Relaxed structures: AlGa3O6

One point defect at a time was put into AlGa3O6: O vacancy (site 6 of 6); Ga vacancy (site 3 of 3). The perfect cell has 30 atoms. Its lattice was held, and the atoms relaxed.

A neutral O vacancy (site 6 of 6) in AlGa3O6 (Cm), 30-atom cell, relaxed in PBEsol (VASP):
29
Lattice="-1.3815 3.0064 5.607 -4.6926 1.5032 -5.5936 -6.0741 -4.5095 0.0134" pbc="T T T"
O -5.102 0.013 -4.111
Ga -9.322 -1.493 -3.77
O -7.381 -1.504 -2.984
O -3.306 1.532 -2.357
O -9.373 -0.019 -2.325
Al -7.516 -3.135 -1.886
Al -7.538 0.094 -1.801
O -5.74 -2.996 -1.392
O -5.734 -0.015 -1.391
O -5.721 3.002 -1.422
Ga -4.691 -1.51 -1.108
Ga -10.796 0.001 -1.113
Ga -4.713 1.5 -1.13
O -1.801 -0.008 -0.671
O -7.87 1.527 -0.625
O -4.205 1.487 0.629
Ga -7.575 -1.494 0.748
O -4.164 -1.509 0.657
O -10.281 0.018 0.659
Ga -1.391 0.043 1.122
Ga -7.475 1.486 1.182
O -6.497 -2.948 1.461
O -6.507 -0.042 1.493
Ga -4.627 -0.005 1.794
Ga -4.567 2.995 1.782
O -8.774 -1.53 2.471
O -2.695 0.005 2.497
O -4.719 1.49 3.215
Al -2.864 1.512 3.813

A neutral Ga vacancy (site 3 of 3) in AlGa3O6 (Cm), 30-atom cell, spin-polarized, relaxed in PBEsol (VASP):
29
Lattice="-1.3815 3.0064 5.607 -4.6926 1.5032 -5.5936 -6.0741 -4.5095 0.0134" pbc="T T T"
O -5.112 -0.016 -4.07
Ga -9.257 -1.539 -3.797
O -7.352 -1.469 -3.121
O -3.219 1.501 -2.502
O -9.414 -0.008 -2.421
Al -7.569 -3.001 -1.783
Al -7.599 0.003 -1.787
O -5.797 0.025 -1.432
O -5.859 3.051 -1.281
Ga -4.741 -1.442 -1.15
Ga -10.784 -0.047 -1.157
O -7.855 -1.502 -0.665
O -7.966 1.481 -0.662
O -1.751 -0.027 -0.637
O -4.211 -1.504 0.613
O -10.232 -0.001 0.59
O -4.089 1.538 0.721
Ga -7.489 -1.516 1.127
Ga -7.49 1.504 1.094
Ga -1.393 0 1.189
O -6.475 0.002 1.387
O -6.477 -3.005 1.5
Ga -4.604 -0.004 1.763
Ga -4.586 3.059 1.825
O -8.725 -1.56 2.514
O -2.714 0.009 2.498
O -4.728 1.507 3.223
Al -2.923 1.461 3.817
O -7.098 0 4.149
